Relaxed structures: Hf6C3N2O

Films of Hf6C3N2O with (100) faces were cut to different thicknesses. Each has the bulk's composition, and bare surfaces. Indices refer to the conventional cell of the ordered crystal (C2/m). The in-plane lattice was held at the bulk's, and all atoms relaxed.

Hf6C3N2O (C2/m), relaxed in PBEsol:
{"group": "C2/m", "cell": {"a": 14.082, "b": 3.221, "c": 6.461, "beta": 103.39}, "sites": [["C", "2a", 0, 0, 0], ["C", "4i", 0.1657, 0.5, 0.3343], ["Hf", "4i", 0.0014, 0.5, 0.2372], ["Hf", "4i", 0.1671, 0, 0.0848], ["Hf", "4i", 0.1714, 0, 0.5837], ["N", "4i", 0.1647, 0.5, 0.8294], ["O", "2c", 0, 0, 0.5]]}

Hf6C3N2O (C2/m), relaxed in r2SCAN+rVV10:
{"group": "C2/m", "cell": {"a": 14.136, "b": 3.231, "c": 6.487, "beta": 103.47}, "sites": [["C", "2a", 0, 0, 0], ["C", "4i", 0.1656, 0.5, 0.3342], ["Hf", "4i", 0.0017, 0.5, 0.2364], ["Hf", "4i", 0.167, 0, 0.0853], ["Hf", "4i", 0.1718, 0, 0.5833], ["N", "4i", 0.1644, 0.5, 0.829], ["O", "2c", 0, 0, 0.5]]}

The (100) surface of Hf6C3N2O (C2/m), 6.8 Å film, relaxed in r2SCAN:
12
Lattice="3.2381 0 0 0 6.5036 0 0 0 17.686" pbc="T T F"
C 0 3.306 6.503
N 0 6.483 6.548
Hf 1.619 1.653 6.652
Hf 1.619 4.871 6.665
Hf 0 0.134 8.844
C 1.619 1.644 8.843
Hf 0 3.154 8.842
O 1.619 4.896 8.843
Hf 1.619 1.635 11.034
Hf 1.619 4.921 11.021
N 0 3.309 11.138
C 0 6.486 11.183

The (100) surface of Hf6C3N2O (C2/m), 6.8 Å film, relaxed in PBEsol:
12
Lattice="3.2206 0 0 0 6.461 0 0 0 17.686" pbc="T T F"
C 0 3.284 6.519
N 0 6.458 6.547
Hf 1.61 1.644 6.659
Hf 1.61 4.854 6.685
Hf 0 0.117 8.844
C 1.61 1.633 8.843
Hf 0 3.15 8.842
O 1.61 4.864 8.843
Hf 1.61 1.623 11.027
Hf 1.61 4.874 11.001
N 0 3.27 11.139
C 0 6.444 11.167

The (100) surface of Hf6C3N2O (C2/m), 6.8 Å film, relaxed in r2SCAN+rVV10:
12
Lattice="3.231 0 0 0 6.4862 0 0 0 17.686" pbc="T T F"
C 0 3.297 6.505
N 0 6.469 6.548
Hf 1.616 1.648 6.653
Hf 1.616 4.861 6.668
Hf 0 0.129 8.845
C 1.616 1.64 8.843
Hf 0 3.15 8.841
O 1.616 4.883 8.843
Hf 1.616 1.631 11.033
Hf 1.616 4.905 11.019
N 0 3.297 11.138
C 0 6.469 11.181

The (100) surface of Hf6C3N2O (C2/m), 13.7 Å film, relaxed in r2SCAN:
24
Lattice="3.2381 0 0 0 6.5036 0 0 0 24.5296" pbc="T T F"
C 0 3.286 6.488
N 0 6.472 6.532
Hf 1.619 1.638 6.616
Hf 1.619 4.858 6.602
O 1.619 4.884 8.726
C 1.619 1.636 8.803
Hf 0 3.151 8.834
Hf 0 0.112 8.856
C 0 0.002 11.127
Hf 1.619 1.635 11.087
N 0 3.297 11.101
Hf 1.619 4.909 11.207
Hf 0 0.024 13.323
N 1.619 1.636 13.428
Hf 0 3.297 13.443
C 1.619 4.93 13.403
Hf 1.619 1.782 15.696
C 0 3.296 15.727
Hf 1.619 4.821 15.673
O 0 0.048 15.804
Hf 0 0.074 17.928
Hf 0 3.295 17.914
C 1.619 1.647 18.042
N 1.619 4.964 17.998

The (100) surface of Hf6C3N2O (C2/m), 13.7 Å film, relaxed in PBEsol:
24
Lattice="3.2206 0 0 0 6.461 0 0 0 24.5296" pbc="T T F"
C 0 3.273 6.526
Hf 1.61 4.845 6.647
N 0 6.449 6.556
Hf 1.61 1.634 6.65
C 1.61 1.632 8.83
O 1.61 4.86 8.763
Hf 0 0.106 8.875
Hf 0 3.148 8.856
C 0 0.008 11.134
Hf 1.61 1.631 11.102
N 0 3.272 11.114
Hf 1.61 4.876 11.2
Hf 0 0.025 13.33
N 1.61 1.628 13.415
Hf 0 3.269 13.428
C 1.61 4.892 13.395
Hf 1.61 1.752 15.673
C 0 3.269 15.7
Hf 1.61 4.794 15.655
O 0 0.041 15.767
Hf 0 0.055 17.883
Hf 0 3.266 17.879
C 1.61 1.628 18.004
N 1.61 4.912 17.974

The (100) surface of Hf6C3N2O (C2/m), 13.7 Å film, relaxed in r2SCAN+rVV10:
24
Lattice="3.231 0 0 0 6.4862 0 0 0 24.5296" pbc="T T F"
C 0 3.279 6.5
N 0 6.458 6.544
Hf 1.616 1.635 6.627
Hf 1.616 4.849 6.616
O 1.616 4.873 8.741
C 1.616 1.634 8.812
Hf 0 3.147 8.843
Hf 0 0.11 8.865
C 0 0.003 11.13
Hf 1.616 1.633 11.092
N 0 3.288 11.106
Hf 1.616 4.896 11.205
Hf 0 0.024 13.325
N 1.616 1.632 13.424
Hf 0 3.287 13.438
C 1.616 4.916 13.4
Hf 1.616 1.772 15.686
C 0 3.286 15.718
Hf 1.616 4.81 15.664
O 0 0.047 15.789
Hf 0 0.07 17.914
Hf 0 3.285 17.902
C 1.616 1.641 18.029
N 1.616 4.948 17.986

The (100) surface of Hf6C3N2O (C2/m), 20.5 Å film, relaxed in r2SCAN:
36
Lattice="3.2381 0 0 0 6.5036 0 0 0 31.3732" pbc="T T F"
C 0 3.283 6.469
N 0 6.47 6.512
Hf 1.619 1.636 6.593
Hf 1.619 4.856 6.579
O 1.619 4.882 8.701
Hf 0 0.109 8.835
C 1.619 1.633 8.78
Hf 0 3.149 8.815
Hf 1.619 1.625 11.07
N 0 3.291 11.085
C 0 6.498 11.103
Hf 1.619 4.905 11.184
Hf 0 0.012 13.322
N 1.619 1.628 13.413
Hf 0 3.282 13.407
C 1.619 4.912 13.39
O 0 0.037 15.687
Hf 1.619 1.762 15.708
C 0 3.288 15.687
Hf 1.619 4.815 15.665
C 1.619 1.664 17.984
Hf 0 3.295 17.966
N 1.619 4.949 17.96
Hf 0 0.061 18.051
Hf 1.619 1.671 20.189
C 0 0.078 20.27
N 0 3.286 20.288
Hf 1.619 4.952 20.303
Hf 0 6.468 22.538
Hf 0 3.428 22.558
C 1.619 4.944 22.593
O 1.619 1.694 22.672
Hf 1.619 1.721 24.794
Hf 1.619 4.941 24.78
N 0 0.107 24.861
C 0 3.294 24.904

The (100) surface of Hf6C3N2O (C2/m), 20.5 Å film, relaxed in PBEsol:
36
Lattice="3.2206 0 0 0 6.461 0 0 0 31.3732" pbc="T T F"
C 0 3.272 6.528
Hf 1.61 1.634 6.649
Hf 1.61 4.846 6.643
N 0 6.449 6.556
C 1.61 1.632 8.828
O 1.61 4.861 8.756
Hf 0 0.106 8.873
Hf 0 3.15 8.858
C 0 0.004 11.13
Hf 1.61 1.625 11.104
N 0 3.271 11.117
Hf 1.61 4.876 11.199
Hf 0 0.018 13.344
N 1.61 1.623 13.422
Hf 0 3.26 13.417
C 1.61 4.882 13.403
O 0 0.036 15.687
Hf 1.61 1.741 15.704
C 0 3.267 15.687
Hf 1.61 4.793 15.669
Hf 0 0.055 18.029
C 1.61 1.651 17.97
Hf 0 3.274 17.956
N 1.61 4.91 17.951
C 0 0.069 20.243
Hf 1.61 1.658 20.174
N 0 3.263 20.256
Hf 1.61 4.909 20.269
Hf 0 3.384 22.515
C 1.61 4.902 22.546
Hf 0 6.428 22.5
O 1.61 1.673 22.617
Hf 1.61 1.688 24.73
Hf 1.61 4.9 24.724
N 0 0.084 24.817
C 0 3.262 24.845

The (100) surface of Hf6C3N2O (C2/m), 20.5 Å film, relaxed in r2SCAN+rVV10:
36
Lattice="3.231 0 0 0 6.4862 0 0 0 31.3732" pbc="T T F"
C 0 3.275 6.49
N 0 6.455 6.533
Hf 1.616 1.632 6.613
Hf 1.616 4.847 6.601
O 1.616 4.871 8.723
C 1.616 1.63 8.798
Hf 0 3.146 8.833
Hf 0 0.106 8.853
Hf 1.616 1.622 11.084
N 0 3.281 11.098
C 0 6.483 11.114
Hf 1.616 4.893 11.191
Hf 0 0.012 13.33
N 1.616 1.625 13.418
Hf 0 3.273 13.411
C 1.616 4.899 13.396
O 0 0.037 15.687
Hf 1.616 1.754 15.708
C 0 3.28 15.687
Hf 1.616 4.805 15.665
Hf 0 0.061 18.043
C 1.616 1.66 17.977
Hf 0 3.286 17.962
N 1.616 4.935 17.955
Hf 1.616 1.667 20.182
C 0 0.077 20.259
N 0 3.278 20.276
Hf 1.616 4.937 20.29
Hf 0 3.413 22.54
Hf 0 6.453 22.52
C 1.616 4.929 22.575
O 1.616 1.688 22.65
N 0 0.104 24.84
Hf 1.616 1.713 24.772
Hf 1.616 4.927 24.76
C 0 3.284 24.883
